Relaxed structures: Mn2CoSb

Films of Mn2CoSb with (110) faces were cut to different thicknesses. Each has the bulk's composition, and bare surfaces. The in-plane lattice was held at the bulk's, and all atoms relaxed.

Mn2CoSb (F-43m), spin-polarized, relaxed in PBEsol:
{"group": "F-43m", "cell": {"a": 5.899}, "sites": [["Co", "4b", 0, 0, 0.5], ["Mn", "4a", 0, 0, 0], ["Mn", "4c", 0.25, 0.25, 0.25], ["Sb", "4d", 0.25, 0.25, 0.75]]}

The (110) surface of Mn2CoSb (F-43m), 4.2 Å film, spin-polarized, relaxed in PBEsol:
8
Lattice="5.8993 0 0 0 4.1714 0 0 0 15.0857" pbc="T T F"
Sb 1.4 0 5.963
Mn 4.517 0 6.201
Mn 2.921 2.086 6.743
Co 0.012 2.086 6.946
Co 2.961 0 8.14
Mn 5.87 0 8.342
Mn 1.567 2.086 8.885
Sb 4.35 2.086 9.123

The (110) surface of Mn2CoSb (F-43m), 6.3 Å film, spin-polarized, relaxed in PBEsol (doubtful):
12
Lattice="5.8993 0 0 0 4.1714 0 0 0 17.1715" pbc="T T F"
Sb 1.408 0 6.191
Mn 2.97 2.086 6.315
Mn 4.513 0 6.629
Co 5.887 2.086 6.707
Mn 0.148 0 8.586
Co 2.823 0 8.586
Mn 1.521 2.086 8.586
Sb 4.298 2.086 8.586
Mn 4.513 0 10.542
Co 5.887 2.086 10.464
Mn 2.97 2.086 10.857
Sb 1.408 0 10.98

The (110) surface of Mn2CoSb (F-43m), 8.3 Å film, spin-polarized, relaxed in PBEsol (doubtful):
16
Lattice="5.8993 0 0 0 4.1714 0 0 0 19.2572" pbc="T T F"
Sb 1.305 0 5.603
Mn 4.516 0 6.485
Co 0.154 2.086 6.745
Mn 2.607 2.086 6.673
Mn 0.419 0 8.172
Co 2.849 0 8.225
Sb 4.414 2.086 8.595
Mn 1.435 2.086 8.995
Mn 4.384 0 10.262
Sb 1.464 0 10.662
Co 5.799 2.086 11.032
Mn 3.369 2.086 11.085
Co 3.103 0 12.513
Mn 5.557 0 12.585
Mn 1.566 2.086 12.772
Sb 4.255 2.086 13.654
